Cubic Pb2HfNbO6 from first principles

Pb2HfNbO6 was derived from Pb2HfTiO6 (Fm-3m; itself made from PbTiO3 by substitution) by replacing Ti by Nb.

How was it computed?
Structure relaxed by PBEsol in the program VASP. Relaxed separately: the machine-learned potential MACE-MPA-0.

Computing times, on virtual CPUs of a shared server
Method | k-points | Work | Runs | Total CPU time
PBEsol (VASP) | 6×6×6 | 6 cells of 10 atoms, relaxed | 47 | 57 min
MACE-MPA-0 | n/a | 6 cells of 10 atoms, relaxed, some with phonons and elastic constants | 61 | 0.5 min
This crystal was computed as one of a series. A total includes any relaxation, mostly from another method's geometry, and further runs for band edges, spin states, other properties or references, whose cells and meshes can differ.

A machine-learned potential finds that this structure, once disturbed, distorts and gains at least 6 meV per atom. The density of states is a broadened average over interpolated bands, and can be 20% or more from the value at the Fermi level itself.

Where are the atoms?
The crystal is cubic, Fm-3m (No. 225), with a = 8.146 Å. Its sites are O 24e (0, 0, 0.254); Nb 4b (0, 0, 1/2); Hf 4a (0, 0, 0); Pb 8c (1/4, 1/4, 1/4).

What is known of its stability?
At 0 K, MACE-MPA-0 finds it unstable, with imaginary vibration at the zone centre (down to 117i cm⁻¹).

What does the calculation predict?
Property | PBEsol | MACE-MPA-0
Formation energy (eV/atom) | −2.345 | −2.380
Volume per atom (Å³) | 13.52 | 14.12
Bulk modulus (GPa) | n/a | 163
Density of states at E_F (states/eV per atom) | 0.41 | n/a

It has no band gap in PBEsol.